Relaxed structures: Sc3YIn2Al3N9

In Sc3YIn2Al3N9, every Al atom was replaced by B or Ga. Each began in the structure of Sc3YIn2Al3N9, and the atoms and the lattice relaxed within its symmetry.

Sc3YIn2Ga3N9 (P31m), held on the lattice of Sc3YIn2Al3N9, relaxed in PBEsol (VASP):
{"group": "P31m", "cell": {"a": 5.421, "c": 7.693}, "sites": [["Ga", "3c", 0, 0.34, 0.6596], ["In", "2b", "1/3", "2/3", 0.0016], ["N", "1a", 0, 0, 0.5134], ["N", "2b", "1/3", "2/3", 0.5056], ["N", "3c", 0, 0.3297, 0.1811], ["N", "3c", 0, 0.6532, 0.8106], ["Sc", "3c", 0, 0.6678, 0.3444], ["Y", "1a", 0, 0, 0.9853]]}
